Relaxed structures: Ta2O5

Biaxial strain was applied to Ta2O5 in the (100) plane. Positive strain is tensile. The atoms and the rest of the lattice relaxed, so that the only stress is the imposed one.

Ta2O5 (Pmmn), -0.5% biaxial strain in the (100) plane, relaxed in PBE:
{"group": "Pmmn", "origin": 2, "cell": {"a": 3.879, "b": 13.039, "c": 3.89}, "sites": [["O", "2a", 0.25, 0.25, 0.9949], ["O", "4e", 0.25, 0.1008, 0.4918], ["O", "4e", 0.25, 0.5656, 0.0026], ["Ta", "4e", 0.25, 0.1038, 0.9741]]}

Ta2O5 (Pmmn), -1.5% biaxial strain in the (100) plane, other dimensions held, relaxed in PBE:
{"group": "Pmmn", "origin": 2, "cell": {"a": 3.864, "b": 12.908, "c": 3.85}, "sites": [["O", "2a", 0.25, 0.25, 0.0001], ["O", "4e", 0.25, 0.0993, 0.5001], ["O", "4e", 0.25, 0.5664, 0], ["Ta", "4e", 0.25, 0.1034, 0.0003]]}
